Relaxed structures: CaPtIn5

In CaPtIn5, one In atom in 20 (11-fold site) was replaced by Ge, Ag or Cd. All runs used one cell of 28 atoms, in which the atoms and the lattice relaxed.

Ge substituting for In (11-fold site) in CaPtIn5 (P4/mmm), 1 in 20, relaxed in r2SCAN:
28
Lattice="0 9.3211 0 -9.4488 0 0 4.7244 4.6606 7.483" pbc="T T T"
In -7.098 6.991 0.005
In -2.351 6.991 0.005
Ca 0 0.093 0.085
Ca 0 4.568 0.085
In -7.041 4.634 2.221
In -2.408 4.634 2.221
In -4.724 6.991 2.245
In 0 6.991 2.202
In -7.041 9.348 2.221
In -2.408 9.348 2.221
In -4.724 2.33 2.255
Ge 0 2.33 2.265
Pt 0 4.562 3.616
Pt 0 9.42 3.616
Pt -4.724 4.661 3.788
Pt -4.724 9.321 3.788
In 0 6.991 5.178
In 0 11.651 5.241
In -2.344 4.657 5.253
In 2.344 4.657 5.253
In -4.724 6.991 5.289
In -2.344 9.325 5.253
In 2.344 9.325 5.253
In -4.724 11.651 5.32
Ca 0 4.659 7.462
In -2.325 6.991 7.478
In 2.325 6.991 7.478
Ca 0 9.323 7.462

Ge substituting for In (11-fold site) in CaPtIn5 (P4/mmm), 1 in 20, relaxed in PBEsol:
28
Lattice="0 9.2606 0 -9.3749 0 0 4.6875 4.6303 7.4138" pbc="T T T"
In -7.005 2.315 0.002
In -2.37 2.315 0.002
In -7.038 6.945 0.006
In -2.337 6.945 0.006
Ca 0 0.082 0.075
Ca 0 4.548 0.075
In -4.687 2.315 2.223
Ge 0 2.315 2.227
In -6.99 4.603 2.19
In -2.385 4.603 2.19
In -4.687 6.945 2.214
In 0 6.945 2.173
In -6.99 9.288 2.19
In -2.385 9.288 2.19
Pt 0 4.536 3.591
Pt 0 9.355 3.591
Pt -4.687 4.631 3.75
Pt -4.687 9.26 3.75
In 0 6.945 5.143
In -2.325 4.63 5.213
In 2.325 4.63 5.213
In -4.687 6.945 5.25
In -2.325 9.261 5.213
In 2.325 9.261 5.213
In 0 11.576 5.208
In -4.687 11.576 5.278
Ca 0 4.634 7.395
Ca 0 9.257 7.395

Ge substituting for In (11-fold site) in CaPtIn5 (P4/mmm), 1 in 20, relaxed in HSE06:
28
Lattice="0 9.3345 0 -9.4674 0 0 4.7337 4.6672 7.4949" pbc="T T T"
In -7.11 7.001 0.005
In -2.357 7.001 0.005
Ca 0 0.094 0.085
Ca 0 4.574 0.085
In -7.056 4.639 2.231
In -2.412 4.639 2.231
In 0 7.001 2.209
In -7.056 9.363 2.231
In -2.412 9.363 2.231
In -4.734 2.334 2.264
Ge 0 2.334 2.273
In -4.734 7.001 2.255
Pt 0 4.569 3.622
Pt 0 9.433 3.622
Pt -4.734 4.668 3.793
Pt -4.734 9.334 3.793
In 0 7.001 5.182
In 0 11.668 5.24
In -2.349 4.664 5.256
In 2.349 4.664 5.256
In -4.734 7.001 5.293
In -2.349 9.338 5.256
In 2.349 9.338 5.256
In -4.734 11.668 5.323
Ca 0 4.665 7.474
In -2.328 7.001 7.49
In 2.328 7.001 7.49
Ca 0 9.337 7.474

Ag substituting for In (11-fold site) in CaPtIn5 (P4/mmm), 1 in 20, relaxed in r2SCAN:
28
Lattice="0 9.4213 0 -9.349 0 0 4.6745 4.7106 7.4819" pbc="T T T"
In -7.064 2.355 0.025
In -2.285 2.355 0.025
Ca -4.674 4.732 0.012
In -7.01 7.066 0.009
In -2.339 7.066 0.009
Ca -4.674 9.4 0.012
Ag 0 2.355 2.132
In -4.674 2.355 2.209
In -7.084 4.603 2.249
In -2.265 4.603 2.249
In -4.674 7.066 2.217
In 0 7.066 2.241
In -7.084 9.529 2.249
In -2.265 9.529 2.249
Pt -4.674 4.707 3.7
Pt -4.674 9.425 3.7
Pt 0 4.783 3.81
Pt 0 9.349 3.81
In 0 11.777 5.068
In -4.674 7.066 5.233
In -4.674 11.777 5.236
In -2.353 4.712 5.269
In 2.353 4.712 5.269
In 0 7.066 5.319
In -2.353 9.42 5.269
In 2.353 9.42 5.269
Ca -4.674 9.444 7.473
Ca -4.674 14.109 7.473

Ag substituting for In (11-fold site) in CaPtIn5 (P4/mmm), 1 in 20, relaxed in PBEsol:
28
Lattice="0 9.3436 0 -9.2767 0 0 4.6384 4.6718 7.4197" pbc="T T T"
In -7.017 2.336 0.027
In -2.259 2.336 0.027
Ca -4.638 4.691 0.011
In -6.953 7.008 0.012
In -2.324 7.008 0.012
Ca -4.638 9.324 0.011
Ag 0 2.336 2.115
In -4.638 2.336 2.18
In -7.027 4.56 2.22
In -2.25 4.56 2.22
In -4.638 7.008 2.189
In 0 7.008 2.21
In -7.027 9.456 2.22
In -2.25 9.456 2.22
Pt -4.638 4.668 3.671
Pt -4.638 9.348 3.671
Pt 0 4.74 3.772
Pt 0 9.276 3.772
In 0 11.68 5.039
In -2.334 4.672 5.235
In 2.334 4.672 5.235
In -4.638 7.008 5.194
In -2.334 9.343 5.235
In 2.334 9.343 5.235
In -4.638 11.68 5.202
In 0 7.008 5.281
Ca -4.638 9.365 7.412
Ca -4.638 13.994 7.412

Ag substituting for In (11-fold site) in CaPtIn5 (P4/mmm), 1 in 20, relaxed in HSE06:
28
Lattice="0 9.44 0 -9.3634 0 0 4.6817 4.72 7.4897" pbc="T T T"
In -7.068 2.36 0.02
In -2.295 2.36 0.02
Ca -4.682 4.741 0.012
In -7.023 7.08 0.005
In -2.34 7.08 0.005
Ca -4.682 9.419 0.012
Ag 0 2.36 2.133
In -4.682 2.36 2.217
In -4.682 7.08 2.225
In -7.094 4.613 2.257
In -2.269 4.613 2.257
In 0 7.08 2.25
In -7.094 9.547 2.257
In -2.269 9.547 2.257
Pt -4.682 4.718 3.707
Pt -4.682 9.442 3.707
Pt 0 4.794 3.816
Pt 0 9.366 3.816
In 0 11.8 5.063
In -4.682 7.08 5.237
In -4.682 11.8 5.235
In -2.355 4.721 5.272
In 2.355 4.721 5.272
In 0 7.08 5.32
In -2.355 9.439 5.272
In 2.355 9.439 5.272
Ca -4.682 9.464 7.48
Ca -4.682 14.136 7.48

Cd substituting for In (11-fold site) in CaPtIn5 (P4/mmm), 1 in 20, relaxed in r2SCAN:
28
Lattice="0 9.4129 0 -9.3776 0 0 4.6888 4.7065 7.5067" pbc="T T T"
In -7.053 2.353 0.008
In -2.325 2.353 0.008
Ca -4.689 4.714 0.007
In -7.028 7.06 0.005
In -2.349 7.06 0.005
Ca -4.689 9.405 0.007
In -4.689 2.353 2.222
Cd 0 2.353 2.225
In -7.066 4.669 2.239
In -2.312 4.669 2.239
In -4.689 7.06 2.229
In 0 7.06 2.244
In -7.066 9.45 2.239
In -2.312 9.45 2.239
Pt -4.689 4.706 3.732
Pt -4.689 9.414 3.732
Pt 0 4.739 3.787
Pt 0 9.38 3.787
In 0 11.766 5.217
In -2.35 4.709 5.274
In 2.35 4.709 5.274
In -4.689 7.06 5.26
In 0 7.06 5.303
In -2.35 9.41 5.274
In 2.35 9.41 5.274
In -4.689 11.766 5.256
Ca -4.689 9.431 7.494
Ca -4.689 14.101 7.494

Cd substituting for In (11-fold site) in CaPtIn5 (P4/mmm), 1 in 20, relaxed in PBEsol:
28
Lattice="0 9.3401 0 -9.3069 0 0 4.6534 4.67 7.4418" pbc="T T T"
In -7.003 2.335 0.01
In -2.304 2.335 0.01
Ca -4.653 4.677 0.006
In -6.975 7.005 0.006
In -2.332 7.005 0.006
Ca -4.653 9.333 0.006
In -4.653 2.335 2.193
Cd 0 2.335 2.197
In -7.011 4.631 2.211
In -2.296 4.631 2.211
In -4.653 7.005 2.201
In 0 7.005 2.214
In -7.011 9.379 2.211
In -2.296 9.379 2.211
Pt -4.653 4.668 3.701
Pt -4.653 9.342 3.701
Pt 0 4.7 3.751
Pt 0 9.31 3.751
In -2.332 4.672 5.239
In 2.332 4.672 5.239
In -4.653 7.005 5.223
In -2.332 9.338 5.239
In 2.332 9.338 5.239
In -4.653 11.675 5.221
In 0 11.675 5.18
In 0 7.005 5.264
Ca -4.653 9.356 7.432
Ca -4.653 13.994 7.432

Cd substituting for In (11-fold site) in CaPtIn5 (P4/mmm), 1 in 20, relaxed in HSE06:
28
Lattice="0 9.4313 0 -9.3952 0 0 4.6976 4.7157 7.5158" pbc="T T T"
In -7.063 2.358 0.005
In -2.332 2.358 0.005
Ca -4.698 4.724 0.008
In -7.042 7.073 0.005
In -2.353 7.073 0.005
Ca -4.698 9.423 0.008
In -4.698 2.358 2.228
Cd 0 2.358 2.233
In -7.08 4.68 2.247
In -2.316 4.68 2.247
In -4.698 7.073 2.237
In -7.08 9.467 2.247
In -2.316 9.467 2.247
In 0 7.073 2.254
Pt -4.698 4.714 3.736
Pt -4.698 9.433 3.736
Pt 0 4.75 3.795
Pt 0 9.397 3.795
In 0 11.789 5.221
In -2.354 4.718 5.276
In 2.354 4.718 5.276
In -4.698 7.073 5.262
In 0 7.073 5.306
In -2.354 9.429 5.276
In 2.354 9.429 5.276
In -4.698 11.789 5.256
Ca -4.698 9.452 7.502
Ca -4.698 14.126 7.502
